Relaxed structures: La2CuO4

In La2CuO4, one Cu atom in 5 was replaced by Mg or Si. All runs used one cell of 35 atoms, in which the atoms and the lattice relaxed.

La2CuO4 (I4/mmm), relaxed in HISS:
{"group": "I4/mmm", "cell": {"a": 3.984, "c": 12.548}, "sites": [["Cu", "2a", 0, 0, 0], ["La", "4e", 0, 0, 0.3515], ["O", "4c", 0, 0.5, 0], ["O", "4d", 0, 0.5, 0.25]]}

Mg substituting for Cu in La2CuO4 (I4/mmm), 1 in 5, relaxed in PBEsol:
{"group": "I4/m", "cell": {"a": 8.901, "c": 12.443}, "sites": [["Cu", "8h", 0.1021, 0.6996, 0.5], ["La", "4e", 0, 0, 0.3513], ["La", "16i", 0.1025, 0.6968, 0.1481], ["Mg", "2a", 0, 0, 0], ["O", "4c", 0, 0.5, 0], ["O", "4d", 0, 0.5, 0.25], ["O", "8h", 0.0912, 0.2038, 0.5], ["O", "8h", 0.1037, 0.2038, 0], ["O", "16i", 0.0992, 0.1996, 0.2479]]}

Mg substituting for Cu in La2CuO4 (I4/mmm), 1 in 5, relaxed in r2SCAN:
{"group": "I4/m", "cell": {"a": 8.969, "c": 12.564}, "sites": [["Cu", "8h", 0.1022, 0.699, 0.5], ["La", "4e", 0, 0, 0.3513], ["La", "16i", 0.1024, 0.6969, 0.1483], ["Mg", "2a", 0, 0, 0], ["O", "4c", 0, 0.5, 0], ["O", "4d", 0, 0.5, 0.25], ["O", "8h", 0.0904, 0.2044, 0.5], ["O", "8h", 0.1033, 0.2032, 0], ["O", "16i", 0.0993, 0.1996, 0.2481]]}

Mg substituting for Cu in La2CuO4 (I4/mmm), 1 in 5, relaxed in HSE06:
{"group": "I4/m", "cell": {"a": 8.969, "c": 12.514}, "sites": [["Cu", "8h", 0.1028, 0.6979, 0.5], ["La", "4e", 0, 0, 0.3513], ["La", "16i", 0.1025, 0.6973, 0.1488], ["Mg", "2a", 0, 0, 0], ["O", "4c", 0, 0.5, 0], ["O", "4d", 0, 0.5, 0.25], ["O", "8h", 0.088, 0.2064, 0.5], ["O", "8h", 0.103, 0.2029, 0], ["O", "16i", 0.0994, 0.1994, 0.2483]]}

Mg substituting for Cu in La2CuO4 (I4/mmm), 1 in 5, relaxed in HISS:
{"group": "I4/m", "cell": {"a": 8.955, "c": 12.491}, "sites": [["Cu", "8h", 0.1028, 0.6974, 0.5], ["La", "4e", 0, 0, 0.3518], ["La", "16i", 0.1025, 0.6974, 0.1485], ["Mg", "2a", 0, 0, 0], ["O", "4c", 0, 0.5, 0], ["O", "4d", 0, 0.5, 0.25], ["O", "8h", 0.0872, 0.2071, 0.5], ["O", "8h", 0.1026, 0.2035, 0], ["O", "16i", 0.0994, 0.1993, 0.2483]]}

Si substituting for Cu in La2CuO4 (I4/mmm), 1 in 5, relaxed in PBEsol:
35
Lattice="-2.0127 6.0452 6.4482 6.0408 2.0116 -6.4439 -6.0433 -2.0169 -6.448" pbc="T T T"
O -1.988 0.008 -9.761
O -0.013 2.059 -9.472
La -0.019 0 -8.321
O 4.607 1.938 -7.203
O -1.98 -0.273 -6.564
Cu -2.162 1.762 -6.419
O -4.047 2.01 -6.422
Cu 1.744 2.147 -6.449
Si -2.009 6.04 -6.434
O -0.299 1.976 -6.314
O -1.966 4.57 -5.714
La -0.018 0.003 -4.551
La -4.121 0.035 -4.485
La -3.976 3.992 -4.471
La -0.061 3.918 -4.385
La 4.052 4.144 -4.384
O -2.082 0.008 -3.416
O -0.067 6.033 -3.315
O -4.049 2.014 -3.212
O 1.997 4.029 -3.21
O -0.005 1.969 -3.109
O -2.039 3.982 -3.022
La 2.109 1.973 -2.035
La 1.884 6.086 -2.04
La -2.067 1.941 -1.948
La -6.025 2.084 -1.946
O -6.55 4.1 -0.653
O -0.05 6.33 -0.106
O -4.029 2.015 -0.003
Cu -3.79 3.906 -0.01
Cu 0.111 4.288 0.03
O -1.754 4.08 0.136
O -0.095 1.473 0.72
O 0.027 6.04 3.063
O -2.039 4.079 3.336
